Relaxed structures: Ga3AlBP5

A uniaxial stress strained Ga3AlBP5 along [11-20]. Positive strain is tensile. Indices refer to the conventional cell of the ordered crystal (R3m). The atoms and the rest of the lattice relaxed, so that the only stress is the imposed one.

Ga3AlBP5 (R3m), relaxed in HSE06:
{"group": "R3m", "cell": {"a": 3.74, "c": 46.253}, "sites": [["Al", "3a", 0, 0, 0.2039], ["B", "3a", 0, 0, 0.5986], ["Ga", "3a", 0, 0, 0.3985], ["Ga", "3a", 0, 0, 0.8011], ["Ga", "3a", 0, 0, 0.996], ["P", "3a", 0, 0, 0.1529], ["P", "3a", 0, 0, 0.3477], ["P", "3a", 0, 0, 0.556], ["P", "3a", 0, 0, 0.7502], ["P", "3a", 0, 0, 0.945]]}

Ga3AlBP5 (R3m), -0.75% uniaxial strain along [11-20], relaxed in HSE06:
{"group": "Cm", "cell": {"a": 6.492, "b": 3.712, "c": 15.591, "beta": 98.09}, "sites": [["Al", "2a", 0.204, 0, 0.6116], ["B", "2a", 0.0977, 0.5, 0.7959], ["Ga", "2a", 0.3014, 0.5, 0.403], ["Ga", "2a", 0.3992, 0, 0.1955], ["Ga", "2a", 0.4969, 0.5, 0.9878], ["P", "2a", 0.0553, 0.5, 0.6682], ["P", "2a", 0.1524, 0, 0.4589], ["P", "2a", 0.25, 0.5, 0.2508], ["P", "2a", 0.3477, 0, 0.0432], ["P", "2a", 0.4453, 0.5, 0.835]]}

Ga3AlBP5 (R3m), -0.75% uniaxial strain along [11-20], relaxed in PBEsol:
{"group": "Cm", "cell": {"a": 6.466, "b": 3.697, "c": 15.546, "beta": 98.09}, "sites": [["Al", "2a", 0.2961, 0.5, 0.3887], ["B", "2a", 0.4019, 0, 0.2033], ["Ga", "2a", 0.0031, 0, 0.0121], ["Ga", "2a", 0.1009, 0.5, 0.8048], ["Ga", "2a", 0.1988, 0, 0.5976], ["P", "2a", 0.0545, 0, 0.1647], ["P", "2a", 0.1522, 0.5, 0.9567], ["P", "2a", 0.2501, 0, 0.7494], ["P", "2a", 0.3478, 0.5, 0.5417], ["P", "2a", 0.4445, 0, 0.3311]]}

Ga3AlBP5 (R3m), -0.75% uniaxial strain along [11-20], relaxed in r2SCAN:
{"group": "Cm", "cell": {"a": 6.492, "b": 3.712, "c": 15.564, "beta": 98.11}, "sites": [["Al", "2a", 0.2038, 0, 0.6112], ["B", "2a", 0.0976, 0.5, 0.796], ["Ga", "2a", 0.3012, 0.5, 0.4026], ["Ga", "2a", 0.3992, 0, 0.1956], ["Ga", "2a", 0.4972, 0.5, 0.9885], ["P", "2a", 0.0551, 0.5, 0.6679], ["P", "2a", 0.1522, 0, 0.4582], ["P", "2a", 0.25, 0.5, 0.2506], ["P", "2a", 0.3479, 0, 0.0435], ["P", "2a", 0.4457, 0.5, 0.8359]]}

Ga3AlBP5 (R3m), -0.75% uniaxial strain along [11-20], relaxed in r2SCANh:
{"group": "Cm", "cell": {"a": 6.481, "b": 3.706, "c": 15.547, "beta": 98.1}, "sites": [["Al", "2a", 0.2962, 0.5, 0.3888], ["B", "2a", 0.4023, 0, 0.2039], ["Ga", "2a", 0.0029, 0, 0.0116], ["Ga", "2a", 0.1008, 0.5, 0.8044], ["Ga", "2a", 0.1988, 0, 0.5974], ["P", "2a", 0.0544, 0, 0.1642], ["P", "2a", 0.1521, 0.5, 0.9565], ["P", "2a", 0.25, 0, 0.7494], ["P", "2a", 0.3478, 0.5, 0.5417], ["P", "2a", 0.4448, 0, 0.3321]]}

Ga3AlBP5 (R3m), -1.5% uniaxial strain along [11-20], relaxed in HSE06:
{"group": "Cm", "cell": {"a": 6.506, "b": 3.684, "c": 15.613, "beta": 98.21}, "sites": [["Al", "2a", 0.2042, 0, 0.6115], ["B", "2a", 0.0969, 0.5, 0.7959], ["Ga", "2a", 0.3017, 0.5, 0.4029], ["Ga", "2a", 0.3998, 0, 0.1953], ["Ga", "2a", 0.4977, 0.5, 0.9877], ["P", "2a", 0.0546, 0.5, 0.6684], ["P", "2a", 0.1519, 0, 0.459], ["P", "2a", 0.2498, 0.5, 0.2509], ["P", "2a", 0.3478, 0, 0.0433], ["P", "2a", 0.4457, 0.5, 0.835]]}

Ga3AlBP5 (R3m), -1.5% uniaxial strain along [11-20], relaxed in PBEsol:
{"group": "Cm", "cell": {"a": 6.48, "b": 3.669, "c": 15.569, "beta": 98.22}, "sites": [["Al", "2a", 0.2041, 0, 0.6112], ["B", "2a", 0.0973, 0.5, 0.7968], ["Ga", "2a", 0.3015, 0.5, 0.4023], ["Ga", "2a", 0.3997, 0, 0.1951], ["Ga", "2a", 0.4977, 0.5, 0.9877], ["P", "2a", 0.0548, 0.5, 0.6691], ["P", "2a", 0.1517, 0, 0.4585], ["P", "2a", 0.2497, 0.5, 0.2507], ["P", "2a", 0.3477, 0, 0.0434], ["P", "2a", 0.4458, 0.5, 0.8354]]}

Ga3AlBP5 (R3m), -1.5% uniaxial strain along [11-20], relaxed in r2SCAN:
{"group": "Cm", "cell": {"a": 6.507, "b": 3.684, "c": 15.585, "beta": 98.23}, "sites": [["Al", "2a", 0.2039, 0, 0.6111], ["B", "2a", 0.0966, 0.5, 0.7961], ["Ga", "2a", 0.3015, 0.5, 0.4025], ["Ga", "2a", 0.3999, 0, 0.1955], ["Ga", "2a", 0.4981, 0.5, 0.9883], ["P", "2a", 0.0543, 0.5, 0.6681], ["P", "2a", 0.1517, 0, 0.4583], ["P", "2a", 0.2498, 0.5, 0.2507], ["P", "2a", 0.348, 0, 0.0435], ["P", "2a", 0.4461, 0.5, 0.8359]]}

Ga3AlBP5 (R3m), -1.5% uniaxial strain along [11-20], relaxed in r2SCANh:
{"group": "Cm", "cell": {"a": 6.495, "b": 3.678, "c": 15.569, "beta": 98.22}, "sites": [["Al", "2a", 0.2961, 0.5, 0.3889], ["B", "2a", 0.4032, 0, 0.2038], ["Ga", "2a", 0.002, 0, 0.0117], ["Ga", "2a", 0.1001, 0.5, 0.8046], ["Ga", "2a", 0.1985, 0, 0.5975], ["P", "2a", 0.054, 0, 0.1642], ["P", "2a", 0.152, 0.5, 0.9565], ["P", "2a", 0.2502, 0, 0.7493], ["P", "2a", 0.3483, 0.5, 0.5416], ["P", "2a", 0.4456, 0, 0.3319]]}

Ga3AlBP5 (R3m), -2.25% uniaxial strain along [11-20], relaxed in HSE06:
{"group": "Cm", "cell": {"a": 6.52, "b": 3.656, "c": 15.635, "beta": 98.33}, "sites": [["Al", "2a", 0.2043, 0, 0.6114], ["B", "2a", 0.096, 0.5, 0.796], ["Ga", "2a", 0.302, 0.5, 0.4028], ["Ga", "2a", 0.4005, 0, 0.1952], ["Ga", "2a", 0.4985, 0.5, 0.9875], ["P", "2a", 0.0539, 0.5, 0.6685], ["P", "2a", 0.1514, 0, 0.4592], ["P", "2a", 0.2496, 0.5, 0.2511], ["P", "2a", 0.3478, 0, 0.0434], ["P", "2a", 0.446, 0.5, 0.835]]}

Ga3AlBP5 (R3m), -2.25% uniaxial strain along [11-20], relaxed in PBEsol:
{"group": "Cm", "cell": {"a": 6.495, "b": 3.641, "c": 15.592, "beta": 98.34}, "sites": [["Al", "2a", 0.2042, 0, 0.6111], ["B", "2a", 0.0965, 0.5, 0.7968], ["Ga", "2a", 0.3018, 0.5, 0.4021], ["Ga", "2a", 0.4004, 0, 0.1949], ["Ga", "2a", 0.4985, 0.5, 0.9875], ["P", "2a", 0.0541, 0.5, 0.6693], ["P", "2a", 0.1511, 0, 0.4586], ["P", "2a", 0.2495, 0.5, 0.2508], ["P", "2a", 0.3477, 0, 0.0435], ["P", "2a", 0.4462, 0.5, 0.8354]]}

Ga3AlBP5 (R3m), -2.25% uniaxial strain along [11-20], relaxed in r2SCAN:
{"group": "Cm", "cell": {"a": 6.521, "b": 3.656, "c": 15.606, "beta": 98.35}, "sites": [["Al", "2a", 0.2039, 0, 0.611], ["B", "2a", 0.0956, 0.5, 0.7961], ["Ga", "2a", 0.3019, 0.5, 0.4024], ["Ga", "2a", 0.4006, 0, 0.1953], ["Ga", "2a", 0.499, 0.5, 0.9882], ["P", "2a", 0.0535, 0.5, 0.6682], ["P", "2a", 0.1511, 0, 0.4585], ["P", "2a", 0.2496, 0.5, 0.2508], ["P", "2a", 0.3481, 0, 0.0436], ["P", "2a", 0.4466, 0.5, 0.8359]]}

Ga3AlBP5 (R3m), -2.25% uniaxial strain along [11-20], relaxed in r2SCANh:
{"group": "Cm", "cell": {"a": 6.51, "b": 3.65, "c": 15.591, "beta": 98.34}, "sites": [["Al", "2a", 0.296, 0.5, 0.389], ["B", "2a", 0.4042, 0, 0.2038], ["Ga", "2a", 0.0011, 0, 0.0119], ["Ga", "2a", 0.0994, 0.5, 0.8047], ["Ga", "2a", 0.1981, 0, 0.5976], ["P", "2a", 0.0536, 0, 0.1642], ["P", "2a", 0.152, 0.5, 0.9564], ["P", "2a", 0.2504, 0, 0.7492], ["P", "2a", 0.3489, 0.5, 0.5415], ["P", "2a", 0.4464, 0, 0.3317]]}

Ga3AlBP5 (R3m), -2.25% uniaxial strain along [11-20], other dimensions held, relaxed in HSE06:
{"group": "Cm", "cell": {"a": 6.478, "b": 3.656, "c": 15.569, "beta": 97.97}, "sites": [["Al", "2a", 0.2052, 0, 0.6113], ["B", "2a", 0.0966, 0.5, 0.7962], ["Ga", "2a", 0.3019, 0.5, 0.4027], ["Ga", "2a", 0.4, 0, 0.1951], ["Ga", "2a", 0.4978, 0.5, 0.9874], ["P", "2a", 0.055, 0.5, 0.6686], ["P", "2a", 0.1514, 0, 0.4592], ["P", "2a", 0.2494, 0.5, 0.2511], ["P", "2a", 0.3472, 0, 0.0434], ["P", "2a", 0.4455, 0.5, 0.835]]}

Ga3AlBP5 (R3m), -2.25% uniaxial strain along [11-20], other dimensions held, relaxed in PBEsol:
{"group": "Cm", "cell": {"a": 6.451, "b": 3.641, "c": 15.523, "beta": 97.96}, "sites": [["Al", "2a", 0.2053, 0, 0.611], ["B", "2a", 0.0972, 0.5, 0.7971], ["Ga", "2a", 0.3015, 0.5, 0.4021], ["Ga", "2a", 0.3999, 0, 0.1948], ["Ga", "2a", 0.4977, 0.5, 0.9874], ["P", "2a", 0.0554, 0.5, 0.6694], ["P", "2a", 0.151, 0, 0.4586], ["P", "2a", 0.2492, 0.5, 0.2508], ["P", "2a", 0.3471, 0, 0.0435], ["P", "2a", 0.4457, 0.5, 0.8354]]}

Ga3AlBP5 (R3m), -2.25% uniaxial strain along [11-20], other dimensions held, relaxed in r2SCAN:
{"group": "Cm", "cell": {"a": 6.478, "b": 3.656, "c": 15.542, "beta": 97.99}, "sites": [["Al", "2a", 0.2048, 0, 0.6109], ["B", "2a", 0.0964, 0.5, 0.7964], ["Ga", "2a", 0.3017, 0.5, 0.4023], ["Ga", "2a", 0.4002, 0, 0.1953], ["Ga", "2a", 0.4981, 0.5, 0.9881], ["P", "2a", 0.0547, 0.5, 0.6683], ["P", "2a", 0.1511, 0, 0.4585], ["P", "2a", 0.2495, 0.5, 0.2508], ["P", "2a", 0.3475, 0, 0.0436], ["P", "2a", 0.446, 0.5, 0.8359]]}

Ga3AlBP5 (R3m), -2.25% uniaxial strain along [11-20], other dimensions held, relaxed in r2SCANh:
{"group": "Cm", "cell": {"a": 6.467, "b": 3.65, "c": 15.525, "beta": 97.98}, "sites": [["Al", "2a", 0.2951, 0.5, 0.3891], ["B", "2a", 0.4034, 0, 0.2036], ["Ga", "2a", 0.0019, 0, 0.012], ["Ga", "2a", 0.0999, 0.5, 0.8048], ["Ga", "2a", 0.1983, 0, 0.5977], ["P", "2a", 0.0541, 0, 0.1642], ["P", "2a", 0.1526, 0.5, 0.9564], ["P", "2a", 0.2506, 0, 0.7492], ["P", "2a", 0.3488, 0.5, 0.5415], ["P", "2a", 0.4452, 0, 0.3316]]}
